Relaxed structures: TaNbC2

In TaNbC2, one Ta atom in 8 was replaced by W or Bi. All runs used one cell of 32 atoms, in which the atoms and the lattice relaxed.

W substituting for Ta in TaNbC2 (P-6m2), 1 in 8, relaxed in PBEsol (GPAW):
{"group": "P-6m2", "cell": {"a": 7.341, "c": 8.768}, "sites": [["C", "1e", "2/3", "1/3", 0], ["C", "1f", "2/3", "1/3", 0.5], ["C", "2g", 0, 0, 0.2512], ["C", "3j", 0.1669, 0.3337, 0], ["C", "3k", 0.163, 0.3261, 0.5], ["C", "6n", 0.0002, 0.5001, 0.2503], ["Nb", "2i", "2/3", "1/3", 0.2491], ["Nb", "6n", 0.1664, 0.3328, 0.251], ["Ta", "1a", 0, 0, 0], ["Ta", "3j", 0.5, 0, 0], ["Ta", "3k", 0.0001, 0.5, 0.5], ["W", "1b", 0, 0, 0.5]]}

Bi substituting for Ta in TaNbC2 (P-6m2), 1 in 8, relaxed in PBEsol (GPAW):
{"group": "P-6m2", "cell": {"a": 7.402, "c": 8.912}, "sites": [["Bi", "1b", 0, 0, 0.5], ["C", "1e", "2/3", "1/3", 0], ["C", "1f", "2/3", "1/3", 0.5], ["C", "2g", 0, 0, 0.2393], ["C", "3j", 0.165, 0.33, 0], ["C", "3k", 0.1802, 0.3603, 0.5], ["C", "6n", 0.5007, 0.0014, 0.2491], ["Nb", "2i", "2/3", "1/3", 0.2516], ["Nb", "6n", 0.1687, 0.3373, 0.2407], ["Ta", "1a", 0, 0, 0], ["Ta", "3j", 0.5002, 0.0003, 0], ["Ta", "3k", 0.0006, 0.5003, 0.5]]}
